Relaxed structures: PdTe

In PdTe, every Pd atom was replaced by Co or Ni. Each began in the structure of PdTe, and the atoms and the lattice relaxed within its symmetry.

CoTe (P63/mmc), relaxed in LDA (VASP):
{"group": "P6_3/mmc", "cell": {"a": 3.825, "c": 5.164}, "sites": [["Co", "2a", 0, 0, 0], ["Te", "2c", "1/3", "2/3", 0.25]]}

CoTe (P63/mmc), relaxed in PBE (CP2K):
{"group": "P6_3/mmc", "cell": {"a": 3.948, "c": 5.366}, "sites": [["Co", "2a", 0, 0, 0], ["Te", "2c", "1/3", "2/3", 0.25]]}

NiTe (P63/mmc), relaxed in LDA (VASP):
{"group": "P6_3/mmc", "cell": {"a": 3.943, "c": 5.141}, "sites": [["Ni", "2a", 0, 0, 0], ["Te", "2c", "1/3", "2/3", 0.25]]}

NiTe (P63/mmc), relaxed in PBE (CP2K):
{"group": "P6_3/mmc", "cell": {"a": 4.063, "c": 5.342}, "sites": [["Ni", "2a", 0, 0, 0], ["Te", "2c", "1/3", "2/3", 0.25]]}

NiTe (P63/mmc), held on the lattice of PdTe, spin-polarized, relaxed in LDA (VASP):
{"group": "P6_3/mmc", "cell": {"a": 4.137, "c": 5.567}, "sites": [["Ni", "2a", 0, 0, 0], ["Te", "2c", "1/3", "2/3", 0.25]]}

NiTe (P63/mmc), held on the lattice of PdTe, spin-polarized, relaxed in PBE (CP2K):
{"group": "P6_3/mmc", "cell": {"a": 4.241, "c": 5.791}, "sites": [["Ni", "2a", 0, 0, 0], ["Te", "2c", "1/3", "2/3", 0.25]]}
